Relaxed structures: Pt2SSe3

A uniaxial stress strained Pt2SSe3 along [11-20]. Positive strain is tensile. The atoms and the rest of the lattice relaxed, so that the only stress is the imposed one.

Pt2SSe3 (P3m1), -1.2% uniaxial strain along [11-20], relaxed in PBE+D3(BJ):
{"group": "Cm", "cell": {"a": 6.475, "b": 3.68, "c": 9.6, "beta": 90.52}, "sites": [["Pt", "2a", 0.0004, 0, 0.491], ["Pt", "2a", 0.4997, 0.5, 0.0046], ["S", "2a", 0.1666, 0.5, 0.3692], ["Se", "2a", 0.1662, 0.5, 0.8679], ["Se", "2a", 0.3332, 0, 0.1413], ["Se", "2a", 0.3339, 0, 0.626]]}

Pt2SSe3 (P3m1), +1.2% uniaxial strain along [11-20], relaxed in PBE+D3(BJ):
{"group": "Cm", "cell": {"a": 6.427, "b": 3.769, "c": 9.488, "beta": 90.49}, "sites": [["Pt", "2a", 0.0004, 0, 0.4914], ["Pt", "2a", 0.4997, 0.5, 0.0042], ["S", "2a", 0.3332, 0, 0.3698], ["Se", "2a", 0.1665, 0.5, 0.1408], ["Se", "2a", 0.1672, 0.5, 0.6259], ["Se", "2a", 0.333, 0, 0.8679]]}

Pt2SSe3 (P3m1), +2.4% uniaxial strain along [11-20], relaxed in PBE+D3(BJ):
{"group": "Cm", "cell": {"a": 6.404, "b": 3.814, "c": 9.44, "beta": 90.96}, "sites": [["Pt", "2a", 0.0007, 0, 0.4915], ["Pt", "2a", 0.4995, 0.5, 0.0041], ["S", "2a", 0.333, 0, 0.37], ["Se", "2a", 0.1664, 0.5, 0.1406], ["Se", "2a", 0.1677, 0.5, 0.6259], ["Se", "2a", 0.3327, 0, 0.868]]}

Pt2SSe3 (P3m1), +2.4% uniaxial strain along [11-20], other dimensions held, relaxed in PBE+D3(BJ):
{"group": "Cm", "cell": {"a": 6.451, "b": 3.814, "c": 9.542, "beta": 90.0}, "sites": [["Pt", "2a", 0.0006, 0, 0.5084], ["Pt", "2a", 0.4996, 0.5, 0.9959], ["S", "2a", 0.3349, 0, 0.6284], ["Se", "2a", 0.1645, 0.5, 0.8612], ["Se", "2a", 0.1655, 0.5, 0.3759], ["Se", "2a", 0.3349, 0, 0.1303]]}
